Relaxed structures: CuClBr

Sheets with different numbers of (001) layers were taken from layered CuClBr, stacked as in the bulk. Indices refer to the conventional cell of the ordered crystal (Cm). Each sheet stands free in vacuum, and its atoms and in-plane lattice relaxed.

A sheet of CuClBr (Cm), 1 layer, relaxed in PBE+D3(BJ) (GPAW):
3
Lattice="3.3506 0 0 -1.6753 3.5518 0 0 0 15.8498" pbc="T T F"
Br 1.675 0.795 6.467
Cu 1.675 3.53 8.014
Cl 0 2.779 9.369

A sheet of CuClBr (Cm), 2 layers, relaxed in PBE+D3(BJ) (GPAW):
6
Lattice="3.3807 0 0 -1.6903 3.5354 0 0 0 21.5811" pbc="T T F"
Br 1.69 0.743 6.496
Cu 1.69 3.432 8.008
Cl 0 2.692 9.375
Br 0 1.166 12.203
Cu 1.69 0.338 13.736
Cl 1.69 3.145 15.076

A sheet of CuClBr (Cm), 3 layers, relaxed in PBE+D3(BJ) (GPAW):
9
Lattice="3.3734 0 0 -1.6867 3.5373 0 0 0 27.3124" pbc="T T F"
Br 1.687 0.768 6.45
Cu 1.687 3.463 7.972
Cl 0 2.716 9.333
Br 0 1.1 12.223
Cu 1.687 0.248 13.733
Cl 1.687 3.053 15.092
Br 1.687 1.463 17.973
Cu 0 0.634 19.504
Cl 0 3.439 20.851

A sheet of CuClBr (Cm), 5 layers, relaxed in PBE+D3(BJ) (GPAW):
15
Lattice="3.3772 0 0 -1.6886 3.5383 0 0 0 38.7749" pbc="T T F"
Br 1.689 0.853 6.475
Cu 0 0.008 7.993
Cl 0 2.796 9.352
Br 0 1.172 12.211
Cu 1.689 0.312 13.719
Cl 1.689 3.109 15.068
Br 1.689 1.424 17.959
Cu 0 0.563 19.464
Cl 0 3.358 20.816
Br 0 1.668 23.707
Cu 1.689 0.806 25.208
Cl 0 0.066 26.565
Br 1.689 2 29.418
Cu 0 1.165 30.946
Cl 1.689 0.431 32.29
